Relaxed structures: PtNi5Al6

One point defect at a time was put into PtNi5Al6: Al vacancy (next to 6 Al and 8 Ni); Ni vacancy (site 1 of 3); O interstitial. The perfect cell has 24 atoms. Its lattice was held, and the atoms relaxed.

PtNi5Al6 (Pmmm), relaxed in r2SCAN:
{"group": "Pmmm", "cell": {"a": 2.922, "b": 5.776, "c": 8.677}, "sites": [["Al", "2o", 0.5, 0.254, 0], ["Al", "4v", 0.5, 0.2378, 0.3243], ["Ni", "1c", 0, 0, 0.5], ["Ni", "2q", 0, 0, 0.1587], ["Ni", "2r", 0, 0.5, 0.1672], ["Pt", "1g", 0, 0.5, 0.5]]}

PtNi5Al6 (Pmmm), relaxed in PBEsol:
{"group": "Pmmm", "cell": {"a": 2.913, "b": 5.769, "c": 8.695}, "sites": [["Al", "2o", 0.5, 0.2547, 0], ["Al", "4v", 0.5, 0.2376, 0.3242], ["Ni", "1c", 0, 0, 0.5], ["Ni", "2q", 0, 0, 0.1581], ["Ni", "2r", 0, 0.5, 0.168], ["Pt", "1g", 0, 0.5, 0.5]]}

PtNi5Al6 (Pmmm), relaxed in r2SCAN+rVV10:
{"group": "Pmmm", "cell": {"a": 2.914, "b": 5.764, "c": 8.661}, "sites": [["Al", "2o", 0.5, 0.2541, 0], ["Al", "4v", 0.5, 0.2377, 0.3242], ["Ni", "1c", 0, 0, 0.5], ["Ni", "2q", 0, 0, 0.1586], ["Ni", "2r", 0, 0.5, 0.1674], ["Pt", "1g", 0, 0.5, 0.5]]}

A neutral Al vacancy (next to 6 Al and 8 Ni) in PtNi5Al6 (Pmmm), 24-atom cell, relaxed in r2SCAN:
{"group": "Fmm2", "cell": {"a": 5.845, "b": 17.354, "c": 11.551}, "sites": [["Al", "4a", 0, 0, 0.1229], ["Al", "4a", 0, 0, 0.3803], ["Al", "4a", 0, 0, 0.876], ["Al", "8c", 0, 0.1586, 0.6301], ["Al", "8c", 0, 0.1609, 0.3689], ["Al", "8c", 0, 0.161, 0.8696], ["Al", "8c", 0, 0.1612, 0.1307], ["Ni", "8b", 0.25, 0.25, 0.2499], ["Ni", "16e", 0.2489, 0.0827, 0.9997], ["Ni", "16e", 0.2499, 0.0787, 0.2501], ["Pt", "8b", 0.25, 0.25, 0.0003]]}

A neutral Al vacancy (next to 6 Al and 8 Ni) in PtNi5Al6 (Pmmm), 24-atom cell, relaxed in PBEsol:
{"group": "Fmm2", "cell": {"a": 5.826, "b": 17.391, "c": 11.539}, "sites": [["Al", "4a", 0, 0, 0.1225], ["Al", "4a", 0, 0, 0.3817], ["Al", "4a", 0, 0, 0.8757], ["Al", "8c", 0, 0.1581, 0.6301], ["Al", "8c", 0, 0.1608, 0.3688], ["Al", "8c", 0, 0.161, 0.8694], ["Al", "8c", 0, 0.1613, 0.1309], ["Ni", "8b", 0.25, 0.25, 0.2498], ["Ni", "16e", 0.2483, 0.083, 0.9997], ["Ni", "16e", 0.2497, 0.0783, 0.2501], ["Pt", "8b", 0.25, 0.25, 0.0004]]}

A neutral Al vacancy (next to 6 Al and 8 Ni) in PtNi5Al6 (Pmmm), 24-atom cell, relaxed in r2SCAN+rVV10:
{"group": "Fmm2", "cell": {"a": 5.829, "b": 17.321, "c": 11.527}, "sites": [["Al", "4a", 0, 0, 0.1229], ["Al", "4a", 0, 0, 0.3802], ["Al", "4a", 0, 0, 0.8762], ["Al", "8c", 0, 0.1587, 0.6302], ["Al", "8c", 0, 0.1608, 0.3687], ["Al", "8c", 0, 0.1609, 0.8697], ["Al", "8c", 0, 0.1611, 0.1307], ["Ni", "8b", 0.25, 0.25, 0.2499], ["Ni", "16e", 0.2495, 0.0785, 0.7499], ["Ni", "16e", 0.2495, 0.0826, 0], ["Pt", "8b", 0.25, 0.25, 0.0002]]}

A neutral Ni vacancy (site 1 of 3) in PtNi5Al6 (Pmmm), 24-atom cell, relaxed in r2SCAN:
{"group": "Fmm2", "cell": {"a": 5.845, "b": 11.551, "c": 17.354}, "sites": [["Al", "16e", 0.2418, 0.1168, 0.1608], ["Al", "16e", 0.243, 0.1238, 0.0014], ["Al", "16e", 0.2486, 0.1211, 0.338], ["Ni", "4a", 0, 0, 0.2523], ["Ni", "4a", 0, 0, 0.4197], ["Ni", "4a", 0, 0, 0.5801], ["Ni", "4a", 0, 0, 0.7511], ["Ni", "4a", 0, 0, 0.9172], ["Ni", "8c", 0, 0.2431, 0.5831], ["Ni", "8c", 0, 0.2489, 0.9188], ["Pt", "8c", 0, 0.2476, 0.7482]]}

A neutral Ni vacancy (site 1 of 3) in PtNi5Al6 (Pmmm), 24-atom cell, relaxed in PBEsol:
{"group": "Fmm2", "cell": {"a": 5.826, "b": 11.539, "c": 17.391}, "sites": [["Al", "16e", 0.2415, 0.1165, 0.1607], ["Al", "16e", 0.2425, 0.1238, 0.0015], ["Al", "16e", 0.2486, 0.1212, 0.338], ["Ni", "4a", 0, 0, 0.2522], ["Ni", "4a", 0, 0, 0.4199], ["Ni", "4a", 0, 0, 0.5798], ["Ni", "4a", 0, 0, 0.7512], ["Ni", "4a", 0, 0, 0.9173], ["Ni", "8c", 0, 0.2427, 0.5833], ["Ni", "8c", 0, 0.2491, 0.9188], ["Pt", "8c", 0, 0.2474, 0.7479]]}

A neutral Ni vacancy (site 1 of 3) in PtNi5Al6 (Pmmm), 24-atom cell, relaxed in r2SCAN+rVV10:
{"group": "Fmm2", "cell": {"a": 5.829, "b": 11.527, "c": 17.321}, "sites": [["Al", "16e", 0.2415, 0.1166, 0.1607], ["Al", "16e", 0.2428, 0.1238, 0.0014], ["Al", "16e", 0.2486, 0.1211, 0.338], ["Ni", "4a", 0, 0, 0.2523], ["Ni", "4a", 0, 0, 0.4197], ["Ni", "4a", 0, 0, 0.5801], ["Ni", "4a", 0, 0, 0.751], ["Ni", "4a", 0, 0, 0.9171], ["Ni", "8c", 0, 0.243, 0.5832], ["Ni", "8c", 0, 0.249, 0.9187], ["Pt", "8c", 0, 0.2475, 0.7482]]}

A neutral O interstitial in PtNi5Al6 (Pmmm), 24-atom cell, relaxed in r2SCAN:
{"group": "Fmm2", "cell": {"a": 5.845, "b": 11.551, "c": 17.354}, "sites": [["Al", "8c", 0, 0.1171, 0.5677], ["Al", "8c", 0, 0.123, 0.8888], ["Al", "8c", 0, 0.1249, 0.2299], ["Al", "8c", 0, 0.1264, 0.0725], ["Al", "8c", 0, 0.1265, 0.3859], ["Al", "8c", 0, 0.129, 0.7294], ["Ni", "8b", 0.25, 0.25, 0.1466], ["Ni", "8b", 0.25, 0.25, 0.3093], ["Ni", "8d", 0.2036, 0, 0.4663], ["Ni", "8d", 0.2425, 0, 0.6577], ["Ni", "8d", 0.2429, 0, 0.8102], ["O", "4a", 0, 0, 0.0124], ["Pt", "8b", 0.25, 0.25, 0.4794]]}

A neutral O interstitial in PtNi5Al6 (Pmmm), 24-atom cell, relaxed in PBEsol:
{"group": "Fmm2", "cell": {"a": 5.826, "b": 11.539, "c": 17.391}, "sites": [["Al", "8c", 0, 0.1167, 0.5674], ["Al", "8c", 0, 0.1225, 0.8894], ["Al", "8c", 0, 0.1252, 0.23], ["Al", "8c", 0, 0.1265, 0.0728], ["Al", "8c", 0, 0.1268, 0.3857], ["Al", "8c", 0, 0.1291, 0.7295], ["Ni", "8b", 0.25, 0.25, 0.1466], ["Ni", "8b", 0.25, 0.25, 0.3094], ["Ni", "8d", 0.2038, 0, 0.4656], ["Ni", "8d", 0.2429, 0, 0.6578], ["Ni", "8d", 0.2431, 0, 0.8099], ["O", "4a", 0, 0, 0.0119], ["Pt", "8b", 0.25, 0.25, 0.4798]]}

A neutral O interstitial in PtNi5Al6 (Pmmm), 24-atom cell, relaxed in r2SCAN+rVV10:
{"group": "Fmm2", "cell": {"a": 5.829, "b": 11.527, "c": 17.321}, "sites": [["Al", "8c", 0, 0.117, 0.5677], ["Al", "8c", 0, 0.1228, 0.8889], ["Al", "8c", 0, 0.125, 0.2299], ["Al", "8c", 0, 0.1262, 0.0725], ["Al", "8c", 0, 0.1266, 0.3859], ["Al", "8c", 0, 0.1289, 0.7294], ["Ni", "8b", 0.25, 0.25, 0.1466], ["Ni", "8b", 0.25, 0.25, 0.3094], ["Ni", "8d", 0.2034, 0, 0.4663], ["Ni", "8d", 0.243, 0, 0.6576], ["Ni", "8d", 0.2432, 0, 0.8102], ["O", "4a", 0, 0, 0.0119], ["Pt", "8b", 0.25, 0.25, 0.4795]]}
